Relaxed structures from a DFT study of Ru on B's site in BN (P63/mmc)

They can include metastable forms and reference structures, such as a clean host or a free molecule. Learned potentials proposed many of the starting structures, and made any amorphous part.

A periodic cell (B47N48Ru, charge -1), relaxed in r2SCAN+rVV10:
96
Lattice="3.7508 -6.4965 6.5286 -7.5016 0 6.5286 -5.001 -8.662 0" pbc="T T T"
B -1.256 -0.714 1.344
B -2.509 -2.896 1.542
N -3.754 -3.609 1.635
N -1.255 -3.617 1.603
B -0.005 -2.883 1.586
N 0 -1.445 1.552
B -3.73 -9.392 1.72
B -1.271 -5.062 1.715
B -2.521 -7.244 1.902
N -2.514 -5.782 1.885
B -3.783 -5.055 1.893
N -3.675 -8.04 2.11
N -5.045 -5.654 2.12
Ru -5.402 -7.448 2.891
B -7.493 -10.101 4.832
N -8.745 -9.378 4.814
B -8.747 -7.933 4.834
N 0.002 -7.219 4.849
N 1.251 -5.055 4.829
B -4.998 -1.44 4.843
B -3.748 -12.276 4.869
N -4.996 -11.552 4.883
N -2.499 -11.553 4.884
B -4.99 -10.111 4.924
B -2.5 -10.109 4.933
N -6.236 -9.388 4.862
N -1.249 -9.385 4.899
B -6.223 -7.923 4.874
B -1.246 -7.941 4.905
N -7.498 -7.202 4.87
B -7.502 -5.762 4.938
B 0.002 -5.775 4.855
N -1.246 -5.05 4.889
B -6.251 -3.605 4.925
B -3.747 -3.603 4.906
B -1.247 -3.608 4.873
N -4.999 -2.882 4.889
N -2.495 -2.882 4.859
N -3.743 -9.389 5.002
B -3.731 -7.938 5.024
N -2.486 -7.213 4.981
B -4.989 -5.756 5.034
B -2.494 -5.77 4.951
N -6.253 -5.041 5.015
N -3.739 -5.039 4.989
N -4.969 -7.198 5.153
N -2.54 -14.463 7.701
B -3.738 -13.722 7.881
N 1.245 -7.958 7.922
N -0.01 -5.768 7.931
B 0.006 -7.215 7.959
B -1.246 -5.047 8.038
N -6.243 -12.265 8.069
N -3.742 -12.267 8.088
B -7.491 -11.544 8.096
B -4.984 -11.547 8.093
N -9.982 -10.121 8.098
N -7.49 -10.102 8.117
N -4.994 -10.097 8.127
N -2.504 -10.075 8.113
B -8.744 -9.382 8.144
B -6.242 -9.378 8.132
B -3.746 -9.366 8.111
B -1.245 -9.375 8.116
N -6.246 -7.934 8.147
N -3.749 -7.923 8.127
N -1.245 -7.929 8.058
B -4.999 -7.206 8.143
B -2.493 -7.21 8.095
N -2.498 -5.767 8.099
B -3.746 -5.049 8.124
N -6.249 -3.607 8.146
N -3.74 -3.609 8.105
B -4.992 -2.89 8.105
N -8.748 -7.941 8.204
B -7.505 -7.218 8.179
N -7.507 -5.774 8.199
N -5.002 -5.764 8.152
B -6.258 -5.047 8.165
B -2.492 -11.52 8.261
N -8.75 -13.717 11.34
N -5.001 -7.221 11.34
B -7.503 -14.436 11.362
N -6.25 -13.714 11.372
B -8.754 -12.278 11.39
B -6.254 -12.271 11.399
N -7.503 -11.552 11.396
N -5.004 -11.545 11.427
B -7.504 -10.109 11.402
B -5.004 -10.103 11.404
N -6.254 -9.385 11.376
N -3.753 -9.383 11.399
B -6.251 -7.941 11.363
B -3.751 -7.94 11.365
N -2.499 -7.218 11.361
B -4.998 -5.776 11.372

A periodic cell (B47N48Ru, charge +1), relaxed in r2SCAN+rVV10:
96
Lattice="3.7508 -6.4965 6.5286 -7.5016 0 6.5286 -5.001 -8.662 0" pbc="T T T"
N -3.625 -8.013 1.444
B -3.724 -9.432 1.607
B -2.445 -7.218 1.614
N -2.493 -5.773 1.621
B -3.725 -5.016 1.632
N 0.002 -1.451 1.611
B -1.269 -0.762 1.624
B -1.24 -5.051 1.678
N -1.249 -3.61 1.709
B 0.002 -2.897 1.67
N -3.748 -3.591 1.768
B -2.498 -2.889 1.761
N -2.515 -1.454 1.763
B -3.763 -12.264 4.835
N -2.505 -11.545 4.822
N 1.245 -5.051 4.824
N -5.002 -11.548 4.884
B -7.498 -10.108 4.923
B -5.002 -10.102 4.897
B -2.504 -10.094 4.873
N -8.751 -9.385 4.909
N -6.25 -9.384 4.91
N -3.751 -9.382 4.891
N -1.25 -9.383 4.898
B -8.74 -7.945 4.877
B -6.247 -7.941 4.897
B -3.753 -7.937 4.9
B -1.254 -7.938 4.911
N -7.499 -7.219 4.888
N -5 -7.218 4.895
N -2.501 -7.218 4.911
N 0 -7.218 4.901
B -7.497 -5.777 4.888
B -5.001 -5.776 4.905
B -2.504 -5.776 4.919
B -0.012 -5.777 4.881
N -6.251 -5.053 4.902
N -3.751 -5.054 4.923
N -1.252 -5.053 4.911
B -6.248 -3.613 4.904
B -3.749 -3.613 4.93
B -1.253 -3.61 4.912
N -4.999 -2.889 4.921
N -2.5 -2.888 4.934
B -4.992 -1.453 4.894
Ru -1.244 -13.714 6.959
N -2.622 -14.505 7.966
N -1.251 -12.13 7.972
B -3.802 -13.711 8.129
N -3.758 -12.267 8.116
B -2.529 -11.505 8.134
N -6.254 -12.272 8.191
B -7.499 -11.552 8.192
B -5.01 -11.543 8.172
N -9.98 -10.131 8.236
N -7.493 -10.111 8.203
N -5.002 -10.104 8.194
B -8.735 -9.394 8.223
B -6.248 -9.384 8.197
B -3.762 -9.368 8.221
N -8.72 -7.949 8.242
N -6.241 -7.942 8.204
N -3.756 -7.931 8.21
B -7.481 -7.219 8.219
B -5.001 -7.213 8.192
B -2.507 -7.216 8.22
N -7.499 -5.777 8.206
N -5.006 -5.772 8.193
N -2.511 -5.775 8.211
N -0.03 -5.777 8.247
B -6.254 -5.052 8.192
B -3.756 -5.057 8.183
B -1.269 -5.051 8.214
N -6.249 -3.612 8.197
N -3.745 -3.618 8.203
B -4.992 -2.905 8.209
N -2.514 -10.078 8.254
B -1.254 -9.372 8.27
N -1.259 -7.935 8.262
B -0.012 -7.221 8.265
B -7.463 -14.46 11.307
N -8.752 -13.715 11.34
B -8.752 -12.228 11.302
B -5.039 -5.796 11.303
N -6.245 -13.713 11.354
B -6.24 -12.265 11.36
N -7.497 -11.546 11.352
N -4.998 -11.549 11.4
B -7.502 -10.096 11.405
B -5.002 -10.106 11.413
N -6.252 -9.383 11.421
N -3.751 -9.386 11.414
B -3.751 -7.954 11.371
B -6.259 -7.945 11.407
N -5.001 -7.223 11.356
N -2.499 -7.225 11.366

A periodic cell (B47N48Ru, charge +3), relaxed in r2SCAN+rVV10:
96
Lattice="3.7508 -6.4965 6.5286 -7.5016 0 6.5286 -5.001 -8.662 0" pbc="T T T"
N -3.751 -3.597 1.523
B -2.497 -2.893 1.504
N -2.517 -1.458 1.469
B -3.722 -9.45 1.641
B -2.438 -7.207 1.645
N -2.499 -5.772 1.643
B -1.236 -5.051 1.591
B -3.718 -5.014 1.647
N -1.252 -3.612 1.554
B 0.003 -2.902 1.582
N -0.001 -1.448 1.613
B -1.273 -0.777 1.566
N -6.371 -8.003 1.71
N -3.633 -8.013 1.81
N -5.011 -5.638 1.872
Ru -5.031 -7.262 2.751
B -3.748 -12.275 4.886
N -2.499 -11.551 4.888
N -4.999 -11.549 4.911
B -7.511 -10.113 4.93
B -2.489 -10.116 4.907
N -8.752 -9.383 4.906
N -1.249 -9.384 4.875
B -8.766 -7.943 4.916
B -1.236 -7.944 4.893
N -5.001 -7.216 4.882
N 0.002 -7.218 4.858
B 0.004 -5.775 4.873
N -1.249 -5.052 4.904
N 1.252 -5.053 4.868
B -6.255 -3.594 4.921
B -3.751 -3.597 4.937
B -1.248 -3.61 4.912
N -5.001 -2.885 4.906
N -2.499 -2.887 4.919
B -5.006 -1.442 4.885
B -4.998 -10.119 4.955
N -6.251 -9.386 4.965
N -3.748 -9.387 4.956
B -6.294 -7.963 5.009
B -3.705 -7.965 5.001
N -7.506 -7.216 4.962
N -2.495 -7.217 4.953
B -7.512 -5.765 4.952
B -2.49 -5.768 4.955
B -5.001 -5.72 5.01
N -6.255 -5.046 4.971
N -3.748 -5.048 4.977
N -1.258 -7.936 8.048
B -0.013 -7.219 8.018
N -0.031 -5.776 8.026
B -3.819 -13.699 8.113
N -6.257 -12.268 8.116
B -7.506 -11.551 8.133
B -5.019 -11.538 8.13
N -9.982 -10.13 8.108
N -7.497 -10.109 8.133
N -5.007 -10.101 8.131
N -2.514 -10.076 8.093
B -8.733 -9.394 8.121
B -6.253 -9.378 8.138
B -3.772 -9.365 8.111
B -1.253 -9.369 8.067
N -8.729 -7.947 8.11
N -6.245 -7.938 8.127
N -3.758 -7.931 8.101
B -7.484 -7.216 8.129
B -5.003 -7.211 8.142
B -2.511 -7.211 8.09
N -7.5 -5.776 8.132
N -5.007 -5.772 8.139
N -2.51 -5.775 8.1
B -6.251 -5.054 8.145
B -3.756 -5.056 8.136
B -1.274 -5.043 8.081
N -6.253 -3.612 8.136
N -3.749 -3.618 8.138
B -4.991 -2.91 8.128
N -3.76 -12.265 8.168
B -2.548 -11.494 8.194
B -7.505 -14.437 11.395
N -8.751 -13.716 11.394
N -6.252 -13.714 11.417
B -8.751 -12.275 11.395
B -6.254 -12.27 11.405
N -7.501 -11.55 11.391
N -5.001 -11.548 11.426
B -7.499 -10.107 11.382
B -5.003 -10.102 11.398
N -6.251 -9.383 11.373
N -3.753 -9.381 11.41
B -6.248 -7.939 11.371
B -3.753 -7.937 11.385
N -5 -7.217 11.376
N -2.501 -7.218 11.394
B -5 -5.775 11.385

A periodic cell (B47N48Ru, charge +3, atomic moments summing to 1.6 μB), relaxed in r2SCAN+rVV10:
96
Lattice="3.7508 -6.4965 6.5286 -7.5016 0 6.5286 -5.001 -8.662 0" pbc="T T T"
N -3.751 -3.592 1.52
B -2.495 -2.892 1.509
N -2.517 -1.454 1.485
B -3.727 -9.454 1.622
B -2.43 -7.21 1.646
N -2.498 -5.776 1.638
B -3.709 -5.006 1.625
B -1.234 -5.05 1.589
N -1.251 -3.612 1.553
B 0.004 -2.907 1.577
N -0.002 -1.45 1.605
B -1.271 -0.783 1.573
N -6.371 -8.003 1.746
N -3.636 -8.011 1.8
N -5.007 -5.642 1.799
Ru -5.023 -7.234 2.725
B -3.747 -12.273 4.889
N -5.001 -11.55 4.912
N -2.498 -11.551 4.894
B -7.513 -10.112 4.928
B -2.489 -10.116 4.912
N -8.753 -9.382 4.904
N -1.248 -9.386 4.89
B -8.766 -7.943 4.917
B -1.236 -7.946 4.906
N -5 -7.218 4.859
N 0.003 -7.218 4.877
B 0.004 -5.774 4.884
N -1.249 -5.051 4.908
N 1.25 -5.052 4.88
B -6.256 -3.595 4.918
B -3.752 -3.596 4.932
B -1.252 -3.608 4.913
N -5.002 -2.886 4.904
N -2.501 -2.886 4.917
B -5.006 -1.441 4.885
B -5 -10.12 4.952
N -6.251 -9.387 4.958
N -3.749 -9.388 4.953
B -6.297 -7.966 5.004
B -3.703 -7.967 4.997
N -7.504 -7.216 4.957
N -2.494 -7.216 4.952
B -7.515 -5.766 4.951
B -2.488 -5.767 4.953
B -5.001 -5.72 5.001
N -6.254 -5.049 4.959
N -3.748 -5.049 4.963
B -0.018 -7.219 8.035
N -0.031 -5.775 8.047
B -3.826 -13.696 8.122
N -6.259 -12.271 8.123
B -7.506 -11.551 8.136
B -5.027 -11.536 8.124
B -2.553 -11.496 8.149
N -9.985 -10.129 8.099
N -7.499 -10.107 8.132
N -5.003 -10.101 8.122
N -2.514 -10.08 8.075
B -8.736 -9.394 8.116
B -6.252 -9.383 8.134
B -3.769 -9.361 8.104
B -1.257 -9.368 8.059
N -8.724 -7.947 8.107
N -6.244 -7.942 8.123
N -3.756 -7.928 8.102
N -1.258 -7.936 8.053
B -7.478 -7.216 8.126
B -5.003 -7.212 8.143
B -2.509 -7.21 8.097
N -7.501 -5.776 8.132
N -5.005 -5.774 8.144
N -2.514 -5.775 8.113
B -6.249 -5.057 8.146
B -3.758 -5.053 8.145
B -1.28 -5.046 8.095
N -6.252 -3.615 8.132
N -3.748 -3.615 8.142
B -4.994 -2.912 8.126
N -3.763 -12.263 8.15
B -7.506 -14.437 11.401
N -8.753 -13.715 11.405
N -6.253 -13.716 11.423
B -8.749 -12.275 11.403
B -6.254 -12.273 11.412
N -7.5 -11.55 11.403
N -5.002 -11.548 11.433
B -7.495 -10.109 11.394
B -5 -10.103 11.406
N -6.249 -9.384 11.388
N -3.751 -9.38 11.414
B -6.247 -7.941 11.386
B -3.752 -7.936 11.391
N -5.001 -7.217 11.389
N -2.501 -7.218 11.4
B -5 -5.775 11.393

A periodic cell (B47N48Ru, charge -3), relaxed in r2SCAN+rVV10:
96
Lattice="3.7508 -6.4965 6.5286 -7.5016 0 6.5286 -5.001 -8.662 0" pbc="T T T"
B -3.797 -5.034 1.305
N -2.527 -5.802 1.41
N 0.009 -1.441 1.545
B -1.275 -5.071 1.603
N -3.75 -3.603 1.615
N -1.255 -3.623 1.638
B -2.506 -2.889 1.637
B -0.001 -2.878 1.622
N -2.497 -1.449 1.648
B -1.239 -0.694 1.688
N -6.266 -7.959 1.909
Ru -4.565 -6.957 2.411
B -3.745 -7.956 4.426
B -5.008 -5.769 4.36
N -5.012 -7.229 4.548
N -3.751 -9.405 4.71
B -6.269 -7.943 4.698
N -2.488 -7.216 4.737
N -6.268 -5.045 4.656
N -3.737 -5.045 4.694
B -4.994 -10.105 4.801
N -6.256 -9.382 4.82
N -7.508 -7.216 4.794
B -7.504 -5.764 4.754
B -2.501 -5.777 4.789
B -6.259 -3.619 4.769
B -3.753 -3.62 4.799
N -5.003 -2.89 4.81
N -5.009 -11.549 4.892
B -7.511 -10.099 4.901
B -2.517 -10.129 4.905
N -1.257 -9.389 4.925
B -1.258 -7.942 4.863
N -0.001 -7.219 4.935
N -1.25 -5.05 4.916
B -1.252 -3.606 4.902
N -2.504 -2.883 4.894
B -3.746 -12.266 4.994
N -8.757 -9.38 4.977
B -8.774 -7.921 4.965
B 0.008 -5.772 4.951
N 1.246 -5.053 5.002
B -5.021 -1.446 4.965
N -2.524 -11.545 5.096
N -9.997 -7.212 5.118
N -6.255 -0.749 5.097
B -1.273 -12.275 5.601
N -1.264 -12.085 7.258
N -11.083 -8.073 7.262
B -2.449 -11.56 7.923
B -11.226 -9.361 7.924
B -10.009 -7.288 7.858
N -3.727 -12.283 8.07
B -3.712 -13.735 8.215
N -6.24 -12.288 8.213
B -4.973 -11.574 8.161
N -9.997 -10.119 8.223
N -4.992 -10.122 8.191
N -2.493 -10.112 8.194
B -8.746 -9.405 8.223
B -6.242 -9.405 8.232
B -3.737 -9.401 8.224
B -1.25 -9.384 8.18
N -8.745 -7.962 8.195
N -6.25 -7.957 8.241
N -3.751 -7.951 8.242
N -1.251 -7.941 8.217
B -7.51 -7.239 8.227
B -5.001 -7.231 8.246
B -2.501 -7.225 8.231
B 0.006 -7.223 8.197
N -7.516 -5.79 8.198
N -5.008 -5.786 8.24
N -2.502 -5.783 8.218
N 0.005 -5.784 8.174
B -6.262 -5.062 8.216
B -1.241 -5.07 8.199
N -6.255 -3.62 8.195
B -7.492 -11.571 8.256
N -7.491 -10.127 8.251
B -3.752 -5.064 8.252
N -3.749 -3.623 8.261
B -5 -2.891 8.252
N -5.009 -11.549 11.367
B -5.007 -10.11 11.384
N -6.255 -9.385 11.424
N -3.756 -9.39 11.384
B -6.27 -12.279 11.539
B -7.509 -10.128 11.505
B -6.246 -7.94 11.466
B -3.743 -7.943 11.512
N -5.002 -7.227 11.518
N -7.497 -11.546 11.642
B -4.972 -5.762 11.612
N -8.774 -13.734 11.787
B -7.512 -14.46 12.137

A periodic cell (B47N48Ru, charge -2, atomic moments summing to 0.8 μB), relaxed in r2SCAN+rVV10:
96
Lattice="3.7508 -6.4965 6.5286 -7.5016 0 6.5286 -5.001 -8.662 0" pbc="T T T"
N -2.503 -1.442 1.547
B -1.249 -0.679 1.467
N -3.745 -3.584 1.587
N -1.255 -3.616 1.618
B -2.502 -2.874 1.591
B -0.005 -2.881 1.599
N 0.008 -1.453 1.576
B -3.736 -9.396 1.749
B -1.275 -5.063 1.696
N -2.515 -5.78 1.83
B -3.782 -5.038 1.77
B -2.538 -7.245 1.884
N -5.024 -5.645 1.871
N -3.683 -8.04 2.129
Ru -5.418 -7.395 2.908
B -6.222 -7.966 4.837
B -3.748 -12.274 4.901
N -4.997 -11.558 4.944
N -2.498 -11.549 4.896
B -2.505 -10.105 4.936
N -8.747 -9.378 4.884
N -1.25 -9.38 4.894
B -8.742 -7.93 4.869
B -1.249 -7.935 4.897
N -7.5 -7.205 4.87
N -2.49 -7.214 4.94
N 0.004 -7.214 4.865
B -7.501 -5.768 4.897
B -4.996 -5.786 4.878
B -2.498 -5.771 4.9
B 0.005 -5.771 4.873
N -1.244 -5.052 4.894
N 1.254 -5.051 4.854
N -6.257 -5.039 4.922
N -3.741 -5.048 4.886
B -6.25 -3.608 4.883
B -3.749 -3.613 4.882
B -1.249 -3.611 4.917
N -4.999 -2.881 4.873
N -2.5 -2.894 4.92
B -4.995 -1.437 4.87
B -7.493 -10.111 4.957
B -5.004 -10.117 5.016
N -3.748 -9.394 5.017
B -3.744 -7.942 4.987
N -6.253 -9.419 5.069
N -4.978 -7.21 5.131
N -2.538 -14.463 7.652
B -3.726 -13.73 7.885
N -3.748 -12.263 8.029
B 0.007 -7.21 8.048
N -0.011 -5.767 8.002
N -6.25 -12.271 8.089
B -7.496 -11.553 8.115
B -4.986 -11.553 8.084
B -2.482 -11.515 8.137
N -9.986 -10.13 8.122
N -7.498 -10.111 8.143
N -5 -10.101 8.127
N -2.513 -10.062 8.05
B -6.249 -9.387 8.134
B -3.754 -9.365 8.09
B -1.248 -9.37 8.086
N -6.257 -7.942 8.149
N -3.759 -7.923 8.122
N -1.252 -7.925 8.081
B -5.011 -7.213 8.134
B -2.501 -7.213 8.102
N -5.009 -5.773 8.144
N -2.506 -5.772 8.112
B -3.755 -5.057 8.125
B -1.249 -5.053 8.072
N -6.252 -3.616 8.147
N -3.745 -3.618 8.114
B -4.998 -2.898 8.116
B -8.752 -9.389 8.16
N -8.758 -7.948 8.201
B -7.515 -7.226 8.169
N -7.512 -5.781 8.184
B -6.264 -5.055 8.155
B -7.501 -14.429 11.388
N -8.747 -13.708 11.357
N -6.249 -13.708 11.393
B -8.751 -12.27 11.406
B -6.252 -12.265 11.405
N -7.501 -11.543 11.399
N -5.004 -11.54 11.416
B -7.504 -10.1 11.407
B -5.001 -10.098 11.402
N -6.252 -9.377 11.389
N -3.752 -9.376 11.394
B -6.246 -7.933 11.384
B -3.748 -7.933 11.386
N -4.997 -7.215 11.366
N -2.497 -7.211 11.384
B -4.994 -5.769 11.416

A periodic cell (B47N48Ru, charge -2, atomic moments summing to 2.5 μB), relaxed in r2SCAN+rVV10:
96
Lattice="3.7508 -6.4965 6.5286 -7.5016 0 6.5286 -5.001 -8.662 0" pbc="T T T"
N -3.752 -3.589 1.471
B -2.511 -2.884 1.488
N -2.522 -1.457 1.471
B -3.732 -9.383 1.622
B -2.493 -7.24 1.622
N -2.499 -5.772 1.615
B -1.263 -5.056 1.585
B -3.773 -5.037 1.604
N -1.256 -3.61 1.55
B -0.007 -2.879 1.587
N -0.006 -1.451 1.616
B -1.278 -0.714 1.604
N -6.364 -7.996 1.742
N -3.654 -8 1.723
N -5.01 -5.655 1.743
Ru -5.005 -7.219 3.07
B -3.748 -12.276 4.919
N -4.998 -11.559 4.935
N -2.501 -11.554 4.904
B -7.496 -10.106 4.911
B -2.509 -10.107 4.912
N -8.753 -9.384 4.881
N -1.253 -9.383 4.871
B -8.752 -7.934 4.909
B -6.242 -7.935 4.912
B -3.763 -7.934 4.904
B -1.254 -7.934 4.893
N 0.005 -7.217 4.873
B -7.512 -5.77 4.945
B -5.001 -5.788 4.904
B -2.493 -5.772 4.943
B 0.005 -5.775 4.9
N -1.241 -5.052 4.919
N 1.255 -5.056 4.897
B -6.255 -3.615 4.901
B -3.747 -3.616 4.907
B -1.248 -3.611 4.919
N -5.002 -2.888 4.879
N -2.497 -2.89 4.904
B -4.999 -1.446 4.874
B -5.001 -10.115 4.958
N -6.252 -9.403 4.967
N -3.751 -9.403 4.962
N -7.52 -7.209 4.958
N -2.484 -7.21 4.951
N -6.269 -5.042 4.957
N -3.734 -5.043 4.959
N -5.002 -7.218 5.246
B -1.26 -9.38 8.033
N -1.266 -7.936 8.05
B -0.013 -7.217 8.028
N -0.042 -5.774 8.043
N -6.262 -12.272 8.13
B -7.504 -11.552 8.129
B -5 -11.553 8.144
N -9.985 -10.134 8.071
N -7.498 -10.111 8.126
N -5.007 -10.102 8.137
N -2.524 -10.075 8.055
B -8.748 -9.389 8.09
B -6.251 -9.384 8.133
B -3.761 -9.369 8.103
N -8.721 -7.947 8.073
N -6.245 -7.941 8.148
N -3.761 -7.929 8.137
B -7.492 -7.222 8.111
B -5.005 -7.212 8.143
B -2.509 -7.217 8.099
N -7.503 -5.776 8.13
N -2.52 -5.775 8.119
B -3.762 -5.057 8.139
B -1.271 -5.055 8.093
B -6.261 -5.05 8.14
N -6.254 -3.611 8.133
N -3.75 -3.619 8.132
B -4.998 -2.897 8.11
B -3.771 -13.733 8.158
N -3.767 -12.265 8.178
B -2.495 -11.527 8.162
N -5.012 -5.771 8.161
B -7.504 -14.436 11.426
N -8.752 -13.716 11.412
N -6.257 -13.712 11.42
B -8.755 -12.274 11.432
B -6.259 -12.27 11.427
N -7.507 -11.547 11.406
N -5.013 -11.543 11.438
B -7.509 -10.103 11.398
B -5.006 -10.102 11.412
N -6.256 -9.381 11.385
N -3.756 -9.381 11.408
B -6.251 -7.938 11.397
B -3.751 -7.94 11.406
N -5 -7.218 11.401
N -2.501 -7.219 11.402
B -4.997 -5.775 11.429

A periodic cell (B47N48Ru, atomic moments summing to 0.9 μB), relaxed in r2SCAN+rVV10:
96
Lattice="3.7508 -6.4965 6.5286 -7.5016 0 6.5286 -5.001 -8.662 0" pbc="T T T"
B -1.266 -0.74 1.438
B -2.509 -2.895 1.515
N -3.756 -3.601 1.569
N -1.256 -3.614 1.582
B -0.005 -2.89 1.586
N -0.002 -1.447 1.584
B -3.726 -9.408 1.68
B -1.264 -5.058 1.666
B -2.493 -7.233 1.789
N -2.509 -5.779 1.786
B -3.761 -5.037 1.778
N -3.651 -8.027 1.977
N -5.027 -5.636 1.988
Ru -5.228 -7.354 2.845
N -8.749 -9.381 4.85
B -3.747 -12.274 4.886
N -2.499 -11.552 4.893
N -4.999 -11.55 4.903
B -7.504 -10.107 4.879
B -2.494 -10.112 4.928
N -6.245 -9.385 4.942
N -1.249 -9.385 4.89
B -8.758 -7.939 4.881
B -1.244 -7.942 4.902
N -7.501 -7.212 4.947
N 0.001 -7.217 4.853
B 0.001 -5.774 4.867
N -1.249 -5.051 4.894
N 1.25 -5.053 4.856
B -6.254 -3.601 4.92
B -3.75 -3.604 4.909
B -1.249 -3.609 4.889
N -5 -2.885 4.885
N -2.499 -2.884 4.874
B -5.003 -1.442 4.854
B -4.992 -10.114 4.959
N -3.745 -9.39 5
B -6.267 -7.948 5.023
B -3.726 -7.95 5.035
N -2.492 -7.216 4.977
B -7.506 -5.762 4.966
B -2.495 -5.771 4.954
B -4.998 -5.748 5.042
N -6.254 -5.043 5.008
N -3.746 -5.045 4.986
N -4.989 -7.211 5.1
N -2.577 -14.476 7.938
N 1.237 -7.957 7.942
B -3.777 -13.712 7.983
N -1.255 -7.931 8.049
B -0.006 -7.216 7.976
N -0.026 -5.769 7.965
N -6.255 -12.267 8.092
N -3.756 -12.264 8.136
B -7.502 -11.548 8.107
B -5.003 -11.545 8.118
N -9.986 -10.128 8.076
N -7.498 -10.105 8.114
N -5.003 -10.099 8.13
N -2.514 -10.073 8.09
B -8.747 -9.387 8.115
B -6.251 -9.382 8.132
B -3.759 -9.366 8.107
B -1.253 -9.373 8.082
N -8.739 -7.943 8.143
N -6.249 -7.937 8.135
N -3.757 -7.926 8.121
B -5.004 -7.209 8.147
B -2.503 -7.212 8.095
N -2.509 -5.771 8.105
B -3.756 -5.053 8.131
B -1.264 -5.048 8.057
N -6.254 -3.611 8.138
N -3.748 -3.615 8.111
B -4.996 -2.899 8.101
B -2.51 -11.508 8.227
B -7.5 -7.218 8.151
N -7.508 -5.775 8.172
N -5.009 -5.769 8.152
B -6.26 -5.05 8.157
B -7.504 -14.436 11.383
N -8.751 -13.716 11.378
N -6.25 -13.714 11.395
B -8.751 -12.275 11.404
B -6.253 -12.271 11.411
N -7.501 -11.55 11.4
N -5.001 -11.547 11.435
B -7.501 -10.108 11.397
B -5.003 -10.103 11.405
N -6.251 -9.384 11.376
N -3.752 -9.382 11.402
B -6.251 -7.94 11.37
B -3.752 -7.938 11.376
N -5.001 -7.218 11.362
N -2.5 -7.217 11.373
B -4.999 -5.775 11.383

A periodic cell (B47N48Ru, charge +2, atomic moments summing to 0.9 μB), relaxed in r2SCAN+rVV10:
96
Lattice="3.7508 -6.4965 6.5286 -7.5016 0 6.5286 -5.001 -8.662 0" pbc="T T T"
N -6.354 -7.996 1.548
N -3.643 -8.004 1.474
B -3.716 -9.444 1.6
B -3.716 -5.02 1.645
N 0.004 -1.445 1.609
B -2.446 -7.207 1.659
N -2.495 -5.772 1.662
B -1.235 -5.05 1.693
N -3.749 -3.601 1.746
N -1.247 -3.61 1.707
B -2.495 -2.894 1.75
B 0.006 -2.902 1.664
B -1.272 -0.772 1.656
N -2.513 -1.458 1.757
B -3.76 -12.263 4.835
N -2.502 -11.543 4.809
N 1.246 -5.052 4.835
N -4.999 -11.549 4.888
B -7.495 -10.11 4.925
B -5.001 -10.103 4.899
B -2.505 -10.089 4.856
N -8.749 -9.386 4.906
N -6.249 -9.384 4.913
N -3.752 -9.381 4.884
N -1.251 -9.381 4.878
B -8.735 -7.947 4.877
B -6.247 -7.941 4.906
B -3.753 -7.936 4.902
B -1.256 -7.936 4.901
N -7.498 -7.218 4.893
N -5.001 -7.217 4.9
N -2.501 -7.217 4.909
N -0.001 -7.217 4.895
B -7.498 -5.775 4.89
B -5.001 -5.776 4.912
B -2.504 -5.775 4.923
B -0.015 -5.778 4.883
N -6.252 -5.053 4.901
N -3.751 -5.054 4.924
N -1.252 -5.053 4.917
B -6.25 -3.613 4.897
B -3.747 -3.613 4.929
B -1.252 -3.61 4.918
N -4.999 -2.891 4.91
N -2.498 -2.889 4.934
B -4.987 -1.456 4.883
Ru -1.271 -13.761 7.014
N -1.252 -12.15 7.93
N -3.756 -12.262 8.137
B -2.54 -11.497 8.117
B -3.807 -13.7 8.185
N -6.254 -12.27 8.189
B -7.5 -11.549 8.183
B -5.016 -11.536 8.176
N -9.98 -10.133 8.21
N -7.497 -10.108 8.188
N -5.003 -10.1 8.183
N -2.513 -10.081 8.221
B -8.736 -9.393 8.208
B -6.251 -9.38 8.185
B -3.765 -9.364 8.204
B -1.255 -9.372 8.246
N -8.73 -7.944 8.237
N -6.245 -7.939 8.192
N -3.754 -7.93 8.198
N -1.254 -7.939 8.247
B -7.482 -7.216 8.213
B -5.002 -7.214 8.185
B -2.505 -7.217 8.211
N -7.498 -5.775 8.209
N -5.003 -5.773 8.191
N -2.508 -5.777 8.209
B -6.249 -5.055 8.19
B -3.753 -5.057 8.18
B -1.27 -5.048 8.213
N -6.249 -3.612 8.188
N -3.744 -3.618 8.196
B -4.99 -2.91 8.195
B -0.011 -7.22 8.266
N -0.023 -5.774 8.256
B -7.455 -14.463 11.314
B -8.752 -12.218 11.302
N -7.499 -11.544 11.336
B -5.044 -5.799 11.316
N -8.751 -13.714 11.421
N -6.245 -13.715 11.356
B -6.242 -12.265 11.354
N -5.002 -11.549 11.397
B -7.502 -10.091 11.381
B -5.001 -10.106 11.401
N -6.251 -9.383 11.405
N -3.751 -9.383 11.405
B -3.75 -7.953 11.363
B -6.263 -7.946 11.396
N -5.002 -7.222 11.358
N -2.496 -7.224 11.36
